Relaxed structures: Y2Ir3PtSi4

One point defect at a time was put into Y2Ir3PtSi4: Pt-on-Si antisite (site 3 of 3); Y vacancy; Ir vacancy (4-fold site). The perfect cell has 30 atoms. Its lattice was held, and the atoms relaxed.

Y2Ir3PtSi4 (P-4m2), relaxed in r2SCAN:
{"group": "P-4m2", "cell": {"a": 4.09, "c": 9.968}, "sites": [["Ir", "1a", 0, 0, 0], ["Ir", "2g", 0, 0.5, 0.6278], ["Pt", "1b", 0.5, 0.5, 0], ["Si", "1c", 0.5, 0.5, 0.5], ["Si", "1d", 0, 0, 0.5], ["Si", "2g", 0, 0.5, 0.8626], ["Y", "2g", 0, 0.5, 0.2586]]}

Y2Ir3PtSi4 (P-4m2), relaxed in PBEsol:
{"group": "P-4m2", "cell": {"a": 4.07, "c": 9.935}, "sites": [["Ir", "1a", 0, 0, 0], ["Ir", "2g", 0, 0.5, 0.6277], ["Pt", "1b", 0.5, 0.5, 0], ["Si", "1c", 0.5, 0.5, 0.5], ["Si", "1d", 0, 0, 0.5], ["Si", "2g", 0, 0.5, 0.8624], ["Y", "2g", 0, 0.5, 0.2581]]}

Y2Ir3PtSi4 (P-4m2), relaxed in r2SCAN+D3(BJ):
{"group": "P-4m2", "cell": {"a": 4.071, "c": 9.933}, "sites": [["Ir", "1a", 0, 0, 0], ["Ir", "2g", 0, 0.5, 0.6281], ["Pt", "1b", 0.5, 0.5, 0], ["Si", "1c", 0.5, 0.5, 0.5], ["Si", "1d", 0, 0, 0.5], ["Si", "2g", 0, 0.5, 0.8625], ["Y", "2g", 0, 0.5, 0.2584]]}

A neutral Pt-on-Si antisite (site 3 of 3) in Y2Ir3PtSi4 (P-4m2), 30-atom cell, relaxed in r2SCAN:
30
Lattice="4.0904 -4.0904 0 -4.0904 -8.1809 0 0 0 -9.968" pbc="T T T"
Ir 0.016 -8.141 -9.89
Pt -2.012 -6.118 -9.875
Pt 2.045 -6.136 -9.946
Ir 0 -4.09 -9.939
Pt 2.012 -2.063 -9.875
Ir -0.016 -0.04 -9.89
Si -2.045 -8.181 -8.623
Si 2.043 -8.173 -8.577
Si 2.047 -4.098 -8.577
Y 0 -10.226 -7.417
Y 0.011 -6.128 -7.432
Y -0.011 -2.053 -7.432
Ir -2.045 -8.181 -6.302
Ir 2.007 -4.131 -6.238
Ir -2.007 -4.05 -6.238
Si 0.001 -8.086 -5.065
Si -1.955 -6.135 -5.07
Si 1.955 -2.046 -5.07
Si -0.001 -0.094 -5.065
Si 2.045 -6.136 -4.912
Si 0 -4.09 -4.918
Ir 0 -10.226 -4.032
Ir -0.021 -6.148 -3.646
Ir 0.021 -2.033 -3.646
Y -2.045 -8.181 -2.489
Y 2.005 -8.219 -2.54
Y 2.086 -4.052 -2.54
Pt 0 -10.226 -1.583
Si 0.002 -6.121 -1.3
Si -0.002 -2.06 -1.3

A neutral Pt-on-Si antisite (site 3 of 3) in Y2Ir3PtSi4 (P-4m2), 30-atom cell, relaxed in PBEsol:
30
Lattice="4.0697 -4.0697 0 -4.0697 -8.1394 0 0 0 -9.9355" pbc="T T T"
Ir 0.017 -8.108 -9.863
Pt 2.035 -6.105 -9.914
Ir 0 -4.07 -9.905
Ir 4.053 -4.102 -9.863
Pt -2.009 -6.087 -9.849
Pt 2.009 -2.053 -9.849
Si -2.035 -8.139 -8.593
Si 2.035 -8.13 -8.544
Si 2.034 -4.08 -8.544
Y 0 -10.174 -7.393
Y 0.008 -6.098 -7.411
Y -0.008 -2.041 -7.411
Ir -2.035 -8.139 -6.283
Ir 1.993 -4.113 -6.216
Ir -1.993 -4.026 -6.216
Si 0.002 -8.052 -5.051
Si -1.952 -6.103 -5.056
Si 1.952 -2.037 -5.056
Si -0.002 -0.088 -5.051
Si 2.035 -6.105 -4.891
Si 0 -4.07 -4.897
Ir 0 -10.174 -4.009
Ir -0.025 -6.12 -3.637
Ir 0.025 -2.019 -3.637
Y 1.993 -8.178 -2.525
Y -2.035 -8.139 -2.469
Y 2.076 -4.032 -2.525
Pt 0 -10.174 -1.577
Si 0.001 -6.091 -1.301
Si -0.001 -2.048 -1.301

A neutral Pt-on-Si antisite (site 3 of 3) in Y2Ir3PtSi4 (P-4m2), 30-atom cell, relaxed in r2SCAN+D3(BJ):
30
Lattice="4.071 -4.071 0 -4.071 -8.142 0 0 0 -9.9329" pbc="T T T"
Ir 0.016 -8.106 -9.857
Pt 2.035 -6.106 -9.91
Ir 0 -4.071 -9.901
Ir -0.016 -0.036 -9.857
Pt -2.007 -6.089 -9.843
Pt 2.007 -2.053 -9.843
Si -2.035 -8.142 -8.591
Si 2.034 -8.134 -8.544
Si 2.037 -4.079 -8.544
Y 0 -10.177 -7.392
Y 0.012 -6.097 -7.407
Y -0.012 -2.045 -7.407
Ir -2.035 -8.142 -6.282
Ir 1.999 -4.109 -6.218
Ir -1.999 -4.033 -6.218
Si -1.942 -6.107 -5.051
Si 1.942 -2.035 -5.051
Si 0 -8.044 -5.046
Si 0 -0.098 -5.046
Si 2.035 -6.106 -4.894
Si 0 -4.071 -4.901
Ir 0 -10.177 -4.02
Ir -0.02 -6.118 -3.628
Ir 0.02 -2.024 -3.628
Y 1.998 -8.177 -2.53
Y -2.035 -8.142 -2.48
Y 2.073 -4.036 -2.53
Pt 0 -10.177 -1.585
Si 0.002 -6.093 -1.295
Si -0.002 -2.049 -1.295

A neutral Y vacancy in Y2Ir3PtSi4 (P-4m2), 30-atom cell, relaxed in r2SCAN:
29
Lattice="4.0904 -4.0904 0 -4.0904 -8.1809 0 0 0 -9.968" pbc="T T T"
Ir 0.001 -8.166 -9.952
Ir -0.001 -0.015 -9.952
Pt -2.037 -6.131 -9.945
Pt 2.037 -2.05 -9.945
Si -2.045 -8.181 -8.615
Si 2.045 -8.18 -8.609
Si 2.046 -4.091 -8.609
Y 0.001 -6.135 -7.384
Y -0.001 -2.046 -7.384
Ir -2.045 -8.181 -6.257
Ir 2.015 -8.205 -6.263
Ir 2.076 -4.066 -6.263
Si 0.018 -12.212 -4.99
Si -1.982 -10.214 -4.996
Si -0.018 -8.24 -4.99
Si -2.108 -6.148 -4.996
Si 2.045 -6.136 -5.006
Si 0 -4.09 -5.013
Ir -0.013 -6.144 -3.741
Ir 0.013 -2.037 -3.741
Ir 0 -10.226 -3.629
Y -2.045 -8.181 -2.556
Y -2.036 -4.083 -2.582
Y 2.036 -4.098 -2.582
Si -0.003 -6.145 -1.376
Si 0.003 -2.036 -1.376
Si 0 -10.226 -1.299
Pt 2.045 -6.136 -0.017
Ir 0 -4.09 -0.027

A neutral Y vacancy in Y2Ir3PtSi4 (P-4m2), 30-atom cell, relaxed in PBEsol:
29
Lattice="4.0697 -4.0697 0 -4.0697 -8.1394 0 0 0 -9.9355" pbc="T T T"
Ir 0.001 -8.123 -9.925
Pt -2.026 -6.1 -9.918
Pt 2.026 -2.04 -9.918
Ir -0.001 -0.016 -9.925
Si -2.035 -8.139 -8.582
Si 2.033 -8.14 -8.577
Si 2.037 -4.069 -8.577
Y 0.005 -6.099 -7.366
Y -0.005 -2.04 -7.366
Ir 2.004 -8.163 -6.24
Ir -2.035 -8.139 -6.238
Ir 2.066 -4.047 -6.24
Si 0.018 -12.159 -4.971
Si -1.979 -10.163 -4.978
Si -0.018 -8.19 -4.971
Si -2.09 -6.116 -4.978
Si 2.035 -6.105 -4.988
Si 0 -4.07 -4.998
Ir -0.013 -6.111 -3.727
Ir 0.013 -2.028 -3.727
Ir 0 -10.174 -3.62
Y -2.027 -4.062 -2.568
Y 2.027 -4.078 -2.568
Y -2.035 -8.139 -2.543
Si -0.001 -6.112 -1.374
Si 0.001 -2.027 -1.374
Si 0 -10.174 -1.3
Pt 2.035 -6.105 -0.014
Ir 0 -4.07 -0.023

A neutral Y vacancy in Y2Ir3PtSi4 (P-4m2), 30-atom cell, relaxed in r2SCAN+D3(BJ):
29
Lattice="4.071 -4.071 0 -4.071 -8.142 0 0 0 -9.9329" pbc="T T T"
Ir 0.001 -8.128 -9.914
Pt -2.027 -6.101 -9.909
Pt 2.027 -2.04 -9.909
Ir -0.001 -0.014 -9.914
Si -2.035 -8.142 -8.583
Si -2.034 -4.069 -8.576
Si 2.034 -4.073 -8.576
Y 0.001 -6.105 -7.36
Y -0.001 -2.037 -7.36
Ir 2.002 -8.17 -6.244
Ir -2.035 -8.142 -6.241
Ir 2.069 -4.043 -6.244
Si 0.02 -12.15 -4.972
Si -1.97 -10.163 -4.977
Si -0.02 -8.205 -4.972
Si -2.101 -6.121 -4.977
Si 2.035 -6.106 -4.991
Si 0 -4.071 -4.996
Ir -0.015 -6.118 -3.729
Ir 0.015 -2.024 -3.729
Ir 0 -10.177 -3.609
Y -2.025 -4.063 -2.571
Y 2.025 -4.079 -2.571
Y -2.035 -8.142 -2.542
Si -0.002 -6.116 -1.375
Si 0.002 -2.026 -1.375
Si 0 -10.177 -1.293
Pt 2.035 -6.106 -0.018
Ir 0 -4.071 -0.028

A neutral Ir vacancy (4-fold site) in Y2Ir3PtSi4 (P-4m2), 30-atom cell, relaxed in r2SCAN:
{"group": "C222", "cell": {"a": 5.785, "b": 17.354, "c": 9.968}, "sites": [["Ir", "4g", 0, 0.3339, 0], ["Ir", "4k", 0.25, 0.25, 0.6227], ["Ir", "8l", 0.248, 0.0813, 0.3675], ["Pt", "2b", 0, 0.5, 0], ["Pt", "4g", 0, 0.1678, 0], ["Si", "2c", 0, 0.5, 0.5], ["Si", "2d", 0, 0, 0.5], ["Si", "4h", 0, 0.1637, 0.5], ["Si", "4h", 0, 0.3371, 0.5], ["Si", "4k", 0.25, 0.25, 0.8607], ["Si", "8l", 0.2474, 0.415, 0.1312], ["Y", "4k", 0.25, 0.25, 0.259], ["Y", "8l", 0.2477, 0.4156, 0.7481]]}

A neutral Ir vacancy (4-fold site) in Y2Ir3PtSi4 (P-4m2), 30-atom cell, relaxed in PBEsol:
{"group": "C222", "cell": {"a": 5.755, "b": 17.266, "c": 9.935}, "sites": [["Ir", "4g", 0, 0.3342, 0], ["Ir", "4k", 0.25, 0.25, 0.6232], ["Ir", "8l", 0.2479, 0.0814, 0.3675], ["Pt", "2b", 0, 0.5, 0], ["Pt", "4g", 0, 0.1681, 0], ["Si", "2c", 0, 0.5, 0.5], ["Si", "2d", 0, 0, 0.5], ["Si", "4h", 0, 0.1641, 0.5], ["Si", "4h", 0, 0.3367, 0.5], ["Si", "4k", 0.25, 0.25, 0.8608], ["Si", "8l", 0.249, 0.0839, 0.1307], ["Y", "4k", 0.25, 0.25, 0.2578], ["Y", "8l", 0.2462, 0.4154, 0.7475]]}

A neutral Ir vacancy (4-fold site) in Y2Ir3PtSi4 (P-4m2), 30-atom cell, relaxed in r2SCAN+D3(BJ):
{"group": "C222", "cell": {"a": 5.757, "b": 17.272, "c": 9.933}, "sites": [["Ir", "4g", 0, 0.3339, 0], ["Ir", "4k", 0.25, 0.25, 0.6224], ["Ir", "8l", 0.248, 0.0811, 0.3667], ["Pt", "2b", 0, 0.5, 0], ["Pt", "4g", 0, 0.1679, 0], ["Si", "2c", 0, 0.5, 0.5], ["Si", "2d", 0, 0, 0.5], ["Si", "4h", 0, 0.1633, 0.5], ["Si", "4h", 0, 0.3375, 0.5], ["Si", "4k", 0.25, 0.25, 0.8602], ["Si", "8l", 0.2491, 0.4154, 0.1307], ["Y", "4k", 0.25, 0.25, 0.2588], ["Y", "8l", 0.2475, 0.4156, 0.7487]]}
